Relaxed structures: SiC

A uniaxial stress strained SiC along [0001]. Positive strain is tensile. The atoms and the rest of the lattice relaxed, so that the only stress is the imposed one.

SiC (P63mc), +1% uniaxial strain along [0001], relaxed in PBE:
{"group": "P6_3mc", "cell": {"a": 3.092, "c": 10.23}, "sites": [["C", "2a", 0, 0, 0.4993], ["C", "2b", "1/3", "2/3", 0.7499], ["Si", "2a", 0, 0, 0.3124], ["Si", "2b", "1/3", "2/3", 0.5624]]}

SiC (P63mc), +1% uniaxial strain along [0001], relaxed in r2SCAN:
{"group": "P6_3mc", "cell": {"a": 3.075, "c": 10.177}, "sites": [["C", "2a", 0, 0, 0.4993], ["C", "2b", "1/3", "2/3", 0.75], ["Si", "2a", 0, 0, 0.3124], ["Si", "2b", "1/3", "2/3", 0.5624]]}

SiC (P63mc), +2% uniaxial strain along [0001], relaxed in PBE:
{"group": "P6_3mc", "cell": {"a": 3.089, "c": 10.332}, "sites": [["C", "2a", 0, 0, 0.4991], ["C", "2b", "1/3", "2/3", 0.7497], ["Si", "2a", 0, 0, 0.3126], ["Si", "2b", "1/3", "2/3", 0.5625]]}

SiC (P63mc), +2% uniaxial strain along [0001], relaxed in r2SCAN:
{"group": "P6_3mc", "cell": {"a": 3.073, "c": 10.278}, "sites": [["C", "2a", 0, 0, 0.4992], ["C", "2b", "1/3", "2/3", 0.7498], ["Si", "2a", 0, 0, 0.3126], ["Si", "2b", "1/3", "2/3", 0.5625]]}

SiC (P63mc), +3% uniaxial strain along [0001], relaxed in PBE:
{"group": "P6_3mc", "cell": {"a": 3.087, "c": 10.433}, "sites": [["C", "2a", 0, 0, 0.499], ["C", "2b", "1/3", "2/3", 0.7496], ["Si", "2a", 0, 0, 0.3127], ["Si", "2b", "1/3", "2/3", 0.5627]]}

SiC (P63mc), +3% uniaxial strain along [0001], other dimensions held, relaxed in PBE:
{"group": "P6_3mc", "cell": {"a": 3.094, "c": 10.433}, "sites": [["C", "2a", 0, 0, 0.4991], ["C", "2b", "1/3", "2/3", 0.7496], ["Si", "2a", 0, 0, 0.3127], ["Si", "2b", "1/3", "2/3", 0.5626]]}
